La6CuNi3 (Amm2)

La6CuNi3 was built from La3Cu2 (I4/mmm) by replacing 75% of the Cu by Ni in an ordered pattern.

How was it computed?
The DFT code relaxed the cell in r2SCAN, with the DFT code's soft PAW datasets, plane waves to 500 eV, Gaussian smearing of 0.1 eV. A copy was also relaxed with PBEsol and the machine-learned potential MACE-MPA-0.

Computing times, on virtual CPUs of a shared AMD EPYC server
Method | k-points | One run
r2SCAN | 6×6×6 | 3.4 min on 1 CPU
PBEsol | 6×6×6 | 2.3 min on 1 CPU
r2SCAN (second run) | 6×6×6 | 2.3 min on 1 CPU
MACE-MPA-0 | n/a | under 1 s on 1 CPU
One run is the wall time to compute the 10-atom cell from scratch, at fixed geometry with those k-points, plus any analysis of its bands, orbitals and charges, which differs between methods.

A machine-learned potential finds that this structure, once disturbed, distorts and gains at least 39 meV per atom. The properties listed below are for a state with no moment on Ni. The density of states is a broadened average over interpolated bands, and can be 20% or more from the value at the Fermi level itself.

Where are the atoms?
{"space_group": "Amm2 (No. 38)", "abc_angstrom": [5.043, 5.087, 20.472], "angles": [90, 90, 90], "sites": [["Ni", "2a", 0, 0, 0.418], ["Ni", "2b", 0.5, 0, 0.9034], ["Ni", "2b", 0.5, 0, 0.0943], ["Cu", "2a", 0, 0, 0.5855], ["La", "2a", 0, 0, 0.9966], ["La", "2b", 0.5, 0, 0.4975], ["La", "2a", 0, 0, 0.167], ["La", "2b", 0.5, 0, 0.6725], ["La", "2b", 0.5, 0, 0.3321], ["La", "2a", 0, 0, 0.833]]}

What does the calculation predict?
Property | r2SCAN | PBEsol | MACE-MPA-0
Formation energy (eV/atom) | −0.125 | −0.119 | −0.170
Volume per atom (Å³) | 26.26 | 24.36 | 26.03
Density of states within 0.4 eV of E_F (states/eV per atom) | 1.04 | 1.15 | n/a

It has no band gap in r2SCAN, and the states at the Fermi level are mainly La d.

What is known of its stability?
At 0 K, r2SCAN finds it unstable, with imaginary vibration at the zone centre (down to 55i cm⁻¹).